Relaxed structures: Fe3Co2Ni

A uniaxial stress strained Fe3Co2Ni along [100]. Positive strain is tensile. Indices refer to the conventional cell of the ordered crystal (Cmmm). On the cubic axes of the simpler crystal in which Co and Ni aren't told apart, [100] is of the type <110>. The atoms and the rest of the lattice relaxed, so that the only stress is the imposed one.

Fe3Co2Ni (Cmmm), -3% uniaxial strain along [100], spin-polarized, relaxed in PBEsol (VASP):
{"group": "Cmmm", "cell": {"a": 3.681, "b": 11.209, "c": 3.159}, "sites": [["Co", "4j", 0, 0.1641, 0.5], ["Fe", "2a", 0, 0, 0], ["Fe", "4i", 0, 0.3328, 0], ["Ni", "2c", 0, 0.5, 0.5]]}

Fe3Co2Ni (Cmmm), -1.5% uniaxial strain along [100], spin-polarized, relaxed in PBEsol (VASP):
{"group": "Cmmm", "cell": {"a": 3.738, "b": 11.313, "c": 3.093}, "sites": [["Co", "4j", 0, 0.1641, 0.5], ["Fe", "2a", 0, 0, 0], ["Fe", "4i", 0, 0.3326, 0], ["Ni", "2c", 0, 0.5, 0.5]]}

Fe3Co2Ni (Cmmm), +1.5% uniaxial strain along [100], spin-polarized, relaxed in PBEsol (VASP):
{"group": "Cmmm", "cell": {"a": 3.852, "b": 11.485, "c": 2.977}, "sites": [["Co", "4j", 0, 0.1644, 0.5], ["Fe", "2a", 0, 0, 0], ["Fe", "4i", 0, 0.3322, 0], ["Ni", "2c", 0, 0.5, 0.5]]}

Fe3Co2Ni (Cmmm), +3% uniaxial strain along [100], spin-polarized, relaxed in PBEsol (VASP):
{"group": "Cmmm", "cell": {"a": 3.909, "b": 11.644, "c": 2.899}, "sites": [["Co", "4j", 0, 0.1648, 0.5], ["Fe", "2a", 0, 0, 0], ["Fe", "4i", 0, 0.332, 0], ["Ni", "2c", 0, 0.5, 0.5]]}

Fe3Co2Ni (Cmmm), +3% uniaxial strain along [100], other dimensions held, spin-polarized, relaxed in PBEsol (VASP):
{"group": "Cmmm", "cell": {"a": 3.909, "b": 11.398, "c": 3.035}, "sites": [["Co", "4j", 0, 0.1645, 0.5], ["Fe", "2a", 0, 0, 0], ["Fe", "4i", 0, 0.3323, 0], ["Ni", "2c", 0, 0.5, 0.5]]}
